Crystal record: HfVO4 (P21212)

This crystal was built from HfTiO4 (P21212; itself made from TiO2 by substitution) by replacing Ti by V.

Method
Structure relaxed by r2SCAN in the program VASP. Relaxed separately: the machine-learned potential PET-OMat-S.

Computing times, on virtual CPUs of a shared Intel Xeon server
Method | k-points | One run
r2SCAN (VASP) | 7×7×6 | 5 min on 6 CPUs
LAK (VASP) | 7×7×6 | 7.3 min on 4 CPUs
PET-OMat-S | n/a | under 1 s on 1 CPU
One run is the wall time to compute the 12-atom cell from scratch, at fixed geometry with those k-points, plus any analysis of its bands, orbitals and charges, which differs between methods.

r2SCAN often misses the gap of magnetic compounds like this one. Bulk HfVO4 was computed with parallel spins. At its relaxed geometry under PBEsol, one antiparallel start ends about 110 meV per magnetic atom higher, and no other order was tried.

Properties
Property | Method and value
Formation energy (eV/atom) | r2SCAN gives −3.241
Spin moment per atom (μB) | r2SCAN gives 0.17
Volume per atom (Å³) | r2SCAN gives 10.96, PET-OMat-S gives 11.35

It has no band gap in r2SCAN.

Stability
At 0 K, PET-OMat-S finds it unstable, with imaginary vibration at the zone centre (down to 419i cm⁻¹).

Structure
The crystal is orthorhombic (P21212). Its primitive cell in extended XYZ format, in Å:
12
Lattice="4.6605 0 0 0 5.0633 0 0 0 5.5718" pbc="T T T"
O 1.237 3.404 0.634
O 3.567 4.191 4.938
O 1.094 0.873 4.938
O 3.424 1.659 0.634
O 1.315 0.799 1.985
O 3.645 1.733 3.587
O 1.015 3.33 3.587
O 3.345 4.265 1.985
V 2.33 0 0.419
V 0 2.532 5.153
Hf 2.33 2.532 2.305
Hf 0 0 3.266

Hf has 6 O at 2.00 to 2.18 Å; V has 6 O at 1.84 to 2.03 Å.